Crystal record: Ag10Cu2Sn3Sb (Pm)

The starting structure is that of Ag3Sn (Pmmn), with 1/4 of the Sn replaced by Sb and 1/6 of the Ag replaced by Cu in one ordered arrangement.

We optimised the atoms and lattice with plane-wave r2SCAN in our DFT code, keeping the symmetry. For comparison we relaxed it with PBEsol (our DFT code) and the machine-learned potential MACE-MPA-0.

Computing times, on virtual CPUs of a shared Intel Xeon (Granite Rapids) server
Method | k-points | One run
r2SCAN (our DFT code) | 5×6×3 | 2.9 min on 6 CPUs
r2SCAN (VASP) | 5×6×3 | not given
PBEsol (our DFT code) | 5×6×3 | 3.9 min on 2 CPUs
LAK (VASP) | 5×6×3 | not given
MACE-MPA-0 | n/a | under 1 s on 1 CPU
One run is the wall time to compute the 16-atom cell from scratch, at fixed geometry with those k-points, plus any analysis of its bands, orbitals and charges, which differs between methods.

The density of states is a broadened average over interpolated bands, and can be 20% or more from the value at the Fermi level itself.

The crystal is monoclinic (Pm). Its primitive cell in POSCAR format:
Ag10Cu2Sn3Sb
1.0
0 -0.0232 6.0192
4.7078 0 0
0 10.2798 -0.0034
Cu Ag Sn Sb
2 10 3 1
Direct
0.7566 0 0.4151
0.2616 0.5 0.5812
0.0046 0.5 0.3459
0.4983 0 0.1703
0.2603 0 0.418
0.2435 0.5 0.0856
0.7451 0.5 0.0808
0.9942 0.5 0.8345
0.5049 0 0.6552
0.2449 0 0.9224
0.7376 0 0.9175
0.7505 0.5 0.5789
0.9901 0 0.1727
0.5097 0.5 0.3428
0.4882 0.5 0.828
0.01 0 0.6513

Property | Method and value
Formation energy (eV/atom) | r2SCAN gives 0.060, PBEsol gives −0.002, MACE-MPA-0 gives 0.022
Volume per atom (Å³) | r2SCAN gives 18.21, PBEsol gives 17.59, MACE-MPA-0 gives 18.77
Bulk modulus (GPa) | MACE-MPA-0 gives 69
Density of states within 0.4 eV of E_F (states/eV per atom) | r2SCAN gives 0.25, PBEsol gives 0.25

It has no band gap in r2SCAN.

At 0 K, MACE-MPA-0 finds no imaginary vibration in a supercell of 64 atoms. In r2SCAN it is unstable against its elements.